Relaxed structures: BaBiO3

In BaBiO3, every Bi atom was replaced by As or Sb. Each began in the structure of BaBiO3, and the atoms and the lattice relaxed within its symmetry.

BaBiO3 (C2/m), relaxed in vdW-DF2 (SIESTA):
{"group": "C2/m", "cell": {"a": 11.027, "b": 6.357, "c": 6.442, "beta": 125.24}, "sites": [["Ba", "4i", 0.249, 0, 0.7386], ["Bi", "2a", 0, 0, 0], ["Bi", "2d", 0, 0.5, 0.5], ["O", "4i", 0.2433, 0.5, 0.8325], ["O", "8j", 0.0514, 0.2535, 0.3088]]}

BaAsO3 (Fm-3m), unstable to distortion according to a learned potential, relaxed in PBEsol (VASP):
{"group": "Fm-3m", "cell": {"a": 8.026}, "sites": [["As", "4a", 0, 0, 0], ["As", "4b", 0, 0, 0.5], ["Ba", "8c", 0.25, 0.25, 0.25], ["O", "24e", 0, 0, 0.2636]]}

BaAsO3 (started in Fm-3m), unstable to distortion according to a learned potential, relaxed in vdW-DF2 (SIESTA):
{"group": "R-3m", "cell": {"a": 5.93, "c": 14.522}, "sites": [["As", "3a", 0, 0, 0], ["As", "3b", 0, 0, 0.5], ["Ba", "6c", 0, 0, 0.25], ["O", "18h", 0.014, 0.507, 0.2465]]}

BaSbO3 (C2/m), relaxed in HSE06 (VASP):
{"group": "C2/m", "cell": {"a": 10.359, "b": 5.977, "c": 6.002, "beta": 125.35}, "sites": [["Ba", "4i", 0.2497, 0, 0.7486], ["O", "4i", 0.2359, 0.5, 0.7729], ["O", "8j", 0.019, 0.2631, 0.2837], ["Sb", "2a", 0, 0, 0], ["Sb", "2d", 0, 0.5, 0.5]]}

BaSbO3 (C2/m), relaxed in vdW-DF2 (SIESTA):
{"group": "C2/m", "cell": {"a": 10.735, "b": 6.186, "c": 6.262, "beta": 125.33}, "sites": [["Ba", "4i", 0.2492, 0, 0.7448], ["O", "4i", 0.2383, 0.5, 0.8026], ["O", "8j", 0.0353, 0.259, 0.2982], ["Sb", "2a", 0, 0, 0], ["Sb", "2d", 0, 0.5, 0.5]]}

BaSbO3 (C2/m), held on the lattice of BaBiO3, relaxed in HSE06 (VASP):
{"group": "C2/m", "cell": {"a": 10.608, "b": 6.137, "c": 6.185, "beta": 125.29}, "sites": [["Ba", "4i", 0.2486, 0, 0.747], ["O", "4i", 0.2347, 0.5, 0.7649], ["O", "8j", 0.0162, 0.2646, 0.2832], ["Sb", "2a", 0, 0, 0], ["Sb", "2d", 0, 0.5, 0.5]]}

BaSbO3 (C2/m), held on the lattice of BaBiO3, relaxed in PBEsol (VASP):
{"group": "C2/m", "cell": {"a": 10.592, "b": 6.126, "c": 6.187, "beta": 125.29}, "sites": [["Ba", "4i", 0.2483, 0, 0.7453], ["O", "4i", 0.2362, 0.5, 0.7801], ["O", "8j", 0.0239, 0.2622, 0.2896], ["Sb", "2a", 0, 0, 0], ["Sb", "2d", 0, 0.5, 0.5]]}

BaSbO3 (C2/m), held on the lattice of BaBiO3, relaxed in vdW-DF2 (SIESTA):
{"group": "C2/m", "cell": {"a": 11.027, "b": 6.353, "c": 6.438, "beta": 125.26}, "sites": [["Ba", "4i", 0.2483, 0, 0.7423], ["O", "4i", 0.2369, 0.5, 0.8037], ["O", "8j", 0.0374, 0.2595, 0.3018], ["Sb", "2a", 0, 0, 0], ["Sb", "2d", 0, 0.5, 0.5]]}
